Relaxed structures: TiPt5

In TiPt5, a fraction x of the Ti atoms was replaced by Zr. Every composition used one cell of 12 atoms with 2 of these sites, and the atoms and the lattice relaxed.

TiPt5 (P2/m), relaxed in r2SCAN (VASP):
{"group": "P2/m", "cell": {"a": 3.889, "b": 3.979, "c": 6.206, "beta": 108.25}, "sites": [["Pt", "1e", 0.5, 0.5, 0], ["Pt", "2m", 0.3418, 0, 0.6833], ["Pt", "2n", 0.1648, 0.5, 0.33], ["Ti", "1a", 0, 0, 0]]}

TiPt5 (P2/m), relaxed in PBEsol (VASP):
{"group": "P2/m", "cell": {"a": 3.866, "b": 3.944, "c": 6.164, "beta": 108.27}, "sites": [["Pt", "1e", 0.5, 0.5, 0], ["Pt", "2m", 0.3411, 0, 0.6819], ["Pt", "2n", 0.1648, 0.5, 0.33], ["Ti", "1a", 0, 0, 0]]}

ZrTiPt10 (C2/m), relaxed in PBEsol (VASP):
{"group": "C2/m", "cell": {"a": 7.812, "b": 7.951, "c": 6.222, "beta": 108.26}, "sites": [["Pt", "4e", 0.25, 0.25, 0], ["Pt", "4i", 0.1656, 0.5, 0.6819], ["Pt", "4i", 0.1731, 0, 0.6754], ["Pt", "8j", 0.0835, 0.2519, 0.3334], ["Ti", "2b", 0, 0.5, 0], ["Zr", "2a", 0, 0, 0]]}

ZrPt5 (P2/m), relaxed in r2SCAN (VASP):
{"group": "P2/m", "cell": {"a": 3.967, "b": 4.027, "c": 6.341, "beta": 108.22}, "sites": [["Pt", "1e", 0.5, 0.5, 0], ["Pt", "2m", 0.3386, 0, 0.6768], ["Pt", "2n", 0.1682, 0.5, 0.3366], ["Zr", "1a", 0, 0, 0]]}

ZrPt5 (P2/m), relaxed in PBEsol (VASP):
{"group": "P2/m", "cell": {"a": 3.942, "b": 3.995, "c": 6.294, "beta": 108.25}, "sites": [["Pt", "1e", 0.5, 0.5, 0], ["Pt", "2m", 0.3379, 0, 0.6754], ["Pt", "2n", 0.1681, 0.5, 0.3365], ["Zr", "1a", 0, 0, 0]]}
